Relaxed structures: TaN

Biaxial strain was applied to TaN in the (0001) plane. Positive strain is tensile. The atoms and the rest of the lattice relaxed, so that the only stress is the imposed one.

TaN (P-6m2), -0.5% biaxial strain in the (0001) plane, relaxed in PBEsol:
{"group": "P-6m2", "cell": {"a": 2.909, "c": 2.876}, "sites": [["N", "1a", 0, 0, 0], ["Ta", "1f", "2/3", "1/3", 0.5]]}

TaN (P-6m2), +0.5% biaxial strain in the (0001) plane, relaxed in PBEsol:
{"group": "P-6m2", "cell": {"a": 2.939, "c": 2.866}, "sites": [["N", "1a", 0, 0, 0], ["Ta", "1f", "2/3", "1/3", 0.5]]}

TaN (P-6m2), +1% biaxial strain in the (0001) plane, relaxed in PBEsol:
{"group": "P-6m2", "cell": {"a": 2.953, "c": 2.86}, "sites": [["N", "1a", 0, 0, 0], ["Ta", "1f", "2/3", "1/3", 0.5]]}

TaN (P-6m2), +1% biaxial strain in the (0001) plane, other dimensions held, relaxed in PBEsol:
{"group": "P-6m2", "cell": {"a": 2.953, "c": 2.871}, "sites": [["N", "1a", 0, 0, 0], ["Ta", "1f", "2/3", "1/3", 0.5]]}
